Computed properties of Na3Cu3P2Se2S6 (P1)

This crystal was modelled from Ag3Cu3P2S8 (P1) by replacing Ag by Na, then replacing 25% of the S by Se in an ordered pattern.

How was it computed?
r2SCAN: meta-GGA DFT (VASP), gave the structure
HSE06: hybrid DFT (VASP), at the r2SCAN geometry
PBEsol: plane-wave DFT (VASP), relaxed for itself

Computing times, on virtual CPUs of a shared Intel Xeon server
Method | k-points | One run
r2SCAN (VASP) | 4×4×3 | 4.9 min on 8 CPUs
PBEsol (VASP) | 4×4×3 | 5.3 min on 2 CPUs
HSEsol (VASP) | 2×2×2 | 2.8 min on 8 CPUs
HSE06 (VASP) | 2×2×2 | 3 min on 8 CPUs
One run is the wall time to compute the 16-atom cell from scratch, at fixed geometry with those k-points, plus any analysis of its bands, orbitals and charges, which differs between methods.

The formation energy's elemental references include orthorhombic P and the S8 molecule.

Where are the atoms?
The crystal is triclinic (P1). Its primitive cell in extended XYZ format, in Å:
16
Lattice="6.2666 0.1008 0.0153 0.1602 6.1858 0.0063 0.0726 0.0701 8.6418" pbc="T T T"
P 3.183 2.238 0.034
P 6.256 6.159 4.246
Se 2.202 5.61 4.32
Se 5.387 2.392 0.152
S 2.398 3.201 1.689
S 2.648 0.22 0.033
S 2.648 3.197 6.929
S 5.47 5.644 6.063
S 5.467 5.111 2.653
S 5.748 1.958 3.945
Cu 0.199 3.005 2.119
Cu 3.245 5.419 6.629
Cu 3.254 5.333 2.059
Na 6.332 5.75 0.092
Na 6.242 3.047 6.275
Na 2.959 2.221 4.238

What does the calculation predict?
Band gap (eV): r2SCAN gives 1.94, HSE06 gives 2.90, PBEsol gives 1.53
Formation energy (eV/atom): r2SCAN gives −0.657, PBEsol gives −0.540
Volume per atom (Å³): r2SCAN gives 20.93, PBEsol gives 20.60
Harmonic-mean electron mass (m_e): r2SCAN gives 0.329, PBEsol gives 0.268

In r2SCAN the gap is indirect; the valence edge is mainly Cu d and S p.

What is known of its stability?
At 0 K, the machine-learned potential PET-OMat-S+D3(BJ) finds a vibration that is very soft or unstable.